Crystal record: BiNbSi2 (P63mc)

BiNbSi2 was built from BiVC2 (P63mc; itself made from SiC by substitution) by replacing V by Nb, then replacing C by Si.

The geometry is from r2SCAN+D3(BJ) (our DFT code, 500 eV cutoff) under symmetry constraints. Values from PBE+D3(BJ) (GPAW) follow a separate relaxation.

Computing times, on virtual CPUs of a shared Intel Xeon (Granite Rapids) server
Method | k-points | One run
r2SCAN+D3(BJ) (our DFT code) | 11×11×3 | 2.3 min on 1 CPU
r2SCAN+D3(BJ) (VASP) | 11×11×3 | not given
PBE+D3(BJ) (GPAW) | 11×11×3 | not given
r2SCAN+D3(BJ)-ATM (our DFT code) | 11×11×3 | 53 s on 1 CPU
HSEsol (VASP) | 6×6×1 | not given
One run is the wall time to compute the 8-atom cell from scratch, at fixed geometry with those k-points, plus any analysis of its bands, orbitals and charges, which differs between methods.

A machine-learned potential finds that this structure, once disturbed, distorts and gains at least 752 meV per atom. The density of states is a broadened average over interpolated bands, and can be 20% or more from the value at the Fermi level itself.

data_BiNbSi2
_symmetry_space_group_name_H-M 'P63mc'
_symmetry_Int_Tables_number 186
_cell_length_a 3.99
_cell_length_b 3.99
_cell_length_c 15.285
_cell_angle_alpha 90
_cell_angle_beta 90
_cell_angle_gamma 120
loop_
_atom_site_label
_atom_site_fract_x
_atom_site_fract_y
_atom_site_fract_z
Si1 0.3333 0.6667 0.2467
Si2 0 0 0.018
Nb1 0 0 0.1814
Bi1 0.3333 0.6667 0.4299

In r2SCAN+D3(BJ) it is unstable against its elements.

Method | Formation energy (eV/atom) | Volume per atom (Å³) | Density of states at E_F (states/eV per atom)
r2SCAN+D3(BJ) | 0.697 | 26.35 | 0.42
PBE+D3(BJ) | 0.727 | 25.62 | 0.56

It has no band gap in r2SCAN+D3(BJ), and the states at the Fermi level are mainly Nb d. LDA in the program VASP has no result, as its cell changes shape by over a third as it relaxes.